Magnetic moments of Sr2MnAs2O9 (C2/c)

The starting structure is that of Sr2VAs2O9 (Cc), with V replaced by Mn.

VASP relaxed the atoms and the lattice in PBE+U, with PBE PAW potentials (O, Mn_pv, As, Sr_sv), a 520 eV cutoff, Gaussian smearing of 0.05 eV, U = 3.9 eV on Mn d and 4×4×4 k-points along the computed cell's own vectors. r2SCAN was run once at that geometry, with no U, from the same starting spins. The spins are collinear and spin–orbit coupling is left out, so no moment has an orbital part. An atom's moment is the part within a sphere round it, so the atoms' moments needn't add up to the cell's. In a test, such moments on V to Ni lay typically 0.2 to 0.4 μB from measured ordered moments. In a test, a search of spin orders like the one below ended with antiparallel spins for three in four known antiferromagnets, and with parallel ones for seven in eight ferromagnets.

Computing times, on virtual CPUs of a shared Intel Xeon server
Method | k-points | Work | Runs | Total CPU time
PBE+U (VASP) | 4×4×4 | 1 cell of 28 atoms, relaxed | 3 | 3.2 h
r2SCAN (VASP) | 4×4×4 | 1 cell of 28 atoms, fixed geometry | 1 | 2.4 h
A total includes any relaxation, mostly from another method's geometry, and further runs for band edges, spin states, other properties or references, whose cells and meshes can differ.

The PBE+U formation energy is against the pure elements, each relaxed by the same method but with no U on Mn. It includes the fitted corrections of Wang et al. (2021) that the Materials Project uses: −0.687 eV for each O and −1.668 eV for each Mn. In a test on known compounds, such values lay typically 0.05 eV per atom from measured enthalpies, and over 0.18 in one case of ten. It doesn't show whether the crystal is stable against other compounds.

Net spin moment of the 28-atom cell: PBE+U gives 6.00 μB, r2SCAN gives 5.99 μB
Formation energy: PBE+U gives −2.330 eV/atom
Volume: PBE+U gives 13.27 Å³ per atom

In PBE+U the state given has parallel spins, and a gap at the computed k-points. Its spins started with sizes of 5 μB on Mn. The crystal was first relaxed from a start with parallel spins, and one other pattern of signs was then tried at that geometry. The first state is the one given. The other had antiparallel spins that cancel, and lay 10 meV per atom of Mn above it. So small a difference leaves the true order open. The relaxation kept the symmetry of the atoms and their starting spins. Any distortions of under 0.02 Å were then averaged out. The crystal started in the space group Cc and ended in C2/c.

The crystal is monoclinic, C2/c (No. 15), with a = 7.569 Å, b = 16.395 Å, c = 6.967 Å, β = 120.7°. These and the sites are of the conventional cell, and the computed one has 28 atoms.

Element | Site | Position | Spin moment in PBE+U (μB) | Spin moment in r2SCAN (μB)
O | 8f | 0.3568, 0.3599, 0.0124 | −0.03 | −0.01
O | 4e | 0, 0.7117, 1/4 | −0.04 | 0.10
O | 8f | 0.1710, 0.0214, 0.7237 | −0.01 | 0.00
O | 8f | 0.1711, 0.2718, 0.2313 | −0.06 | −0.02
O | 8f | 0.1190, 0.4001, 0.4795 | 0.00 | 0.00
Mn | 4c | 1/4, 1/4, 0 | 3.19 | 2.88
As | 4e | 0, 0.0792, 3/4 | 0.00 | 0.00
As | 4e | 0, 0.3391, 1/4 | 0.00 | 0.00
Sr | 4e | 0, 0.5512, 1/4 | 0.00 | 0.00
Sr | 4e | 0, 0.1247, 1/4 | 0.00 | 0.00